Relaxed structures: Cu2InGaO4

One point defect at a time was put into Cu2InGaO4: O vacancy (next to 1 Cu, 1 Ga and 2 In); Cu interstitial. The perfect cell has 32 atoms. Its lattice was held, and the atoms relaxed.

Cu2InGaO4 (P2/m), relaxed in PBEsol (Quantum ESPRESSO):
{"group": "P2/m", "cell": {"a": 5.45, "b": 3.127, "c": 6.015, "beta": 107.95}, "sites": [["Cu", "1a", 0, 0, 0], ["Cu", "1e", 0.5, 0.5, 0], ["Ga", "1g", 0.5, 0, 0.5], ["In", "1f", 0, 0.5, 0.5], ["O", "2m", 0.1286, 0, 0.3188], ["O", "2n", 0.4126, 0.5, 0.6798]]}

A neutral O vacancy (next to 1 Cu, 1 Ga and 2 In) in Cu2InGaO4 (P2/m), 32-atom cell, relaxed in PBEsol (Quantum ESPRESSO):
31
Lattice="3.6151 0 5.7104 -5.4497 6.2533 0.0181 -5.4497 -6.2533 0.0181" pbc="T T T"
Cu -5.437 0 0.023
Cu -5.507 -2.957 0.073
Cu -8.048 -1.496 0.083
Cu -8.048 1.496 0.083
Cu -5.507 2.957 0.073
O 0.056 0 1.602
O -2.861 -1.576 1.79
O -2.861 1.576 1.79
O -5.388 -3.012 1.913
O -8.243 -1.515 1.921
O -5.35 0 1.872
O -8.243 1.515 1.921
O -5.388 3.012 1.913
Ga 1.668 0 2.667
In -0.944 -1.585 2.766
Ga -3.64 0 2.846
In -0.944 1.585 2.766
Ga -3.661 -3.117 2.88
Ga -3.661 3.117 2.88
In -6.4 -1.444 3.195
In -6.4 1.444 3.195
O 0.979 -1.506 3.827
O 0.979 1.506 3.827
O -1.976 -3.087 3.945
O -1.906 0 3.862
O -1.976 3.087 3.945
O -4.355 -1.563 3.957
O -4.355 1.563 3.957
Cu -6.965 0 5.416
Cu 0.812 -1.511 5.662
Cu 0.812 1.511 5.662

A neutral Cu interstitial in Cu2InGaO4 (P2/m), 32-atom cell, relaxed in PBEsol (Quantum ESPRESSO):
33
Lattice="3.6151 0 5.7104 -5.4497 6.2533 0.0181 -5.4497 -6.2533 0.0181" pbc="T T T"
Cu -4.525 -1.563 0.349
O -5.35 -3.108 1.72
O -8.227 -1.563 1.733
O -2.761 -1.563 1.745
O -5.35 -0.019 1.72
O -8.3 1.539 1.716
O -2.851 1.588 1.698
O 0.088 -0.063 1.755
O -5.362 3.19 1.773
Ga -9.078 -0.008 2.743
In -6.372 1.574 2.744
In -0.922 1.553 2.726
Ga -3.629 3.135 2.725
Ga -3.642 -3.153 2.756
Ga -3.642 0.026 2.756
In -6.381 -1.563 2.884
In -0.889 -1.563 3.034
O -2.015 -3.214 3.806
O -4.422 -1.563 3.777
O -7.399 0.034 3.844
O -2.015 0.087 3.806
O 0.989 1.549 3.754
O -4.461 1.577 3.773
O -1.949 3.093 3.826
O -4.305 4.69 3.806
Cu -2.114 -3.511 5.628
Cu -4.463 -1.563 5.617
Cu 1.354 -1.563 5.635
Cu -2.114 0.384 5.628
Cu -4.545 1.559 5.602
Cu 0.905 1.568 5.584
Cu -1.886 3.138 5.658
Cu -1.886 6.242 5.658
